Hexagonal Cd3Y2In3 from first principles

This crystal was built from Mg3Y2In3 (P-6m2; itself made from Mg3Au by substitution) by replacing Mg by Cd.

Method
The geometry is from PBEsol (Quantum ESPRESSO, 50 Ry cutoff) under symmetry constraints. Single-point runs followed with r2SCAN (VASP). Values from the machine-learned potential PET-OMat-S follow a separate relaxation.

Computing times, on virtual CPUs of a shared server
Method | k-points | One run
PBEsol (Quantum ESPRESSO) | 9×9×4 | 1.9 min on 8 CPUs
r2SCAN (VASP) | 9×9×4 | not given
PET-OMat-S | n/a | under 1 s on 1 CPU
One run is the wall time to compute the 8-atom cell from scratch, at fixed geometry with those k-points, plus any analysis of its bands, orbitals and charges, which differs between methods.

A machine-learned potential finds that this structure, once disturbed, distorts and gains at least 120 meV per atom. The density of states is a broadened average over interpolated bands, and can be 20% or more from the value at the Fermi level itself.

Properties
Property | Method and value
Formation energy (eV/atom) | PBEsol gives −0.110, PET-OMat-S gives −0.115
Volume per atom (Å³) | PBEsol gives 25.75, PET-OMat-S gives 27.88
Density of states at E_F (states/eV per atom) | PBEsol gives 0.55, r2SCAN gives 0.49

It has no band gap in PBEsol, and the states at the Fermi level are mainly Y d and In p.

Stability
At 0 K, PET-OMat-S finds it unstable, with imaginary vibration at the zone centre (down to 48i cm⁻¹).

Structure
The crystal is hexagonal (P-6m2). Its primitive cell in extended XYZ format, in Å:
8
Lattice="5.1177 0 0 -2.5588 4.432 0 0 0 9.0835" pbc="T T T"
Cd 2.559 1.477 0
Cd 0 0 6.036
Cd 0 0 3.047
Y 0 0 0
Y 0 2.955 4.542
In 2.559 1.477 4.542
In 0 2.955 7.567
In 0 2.955 1.517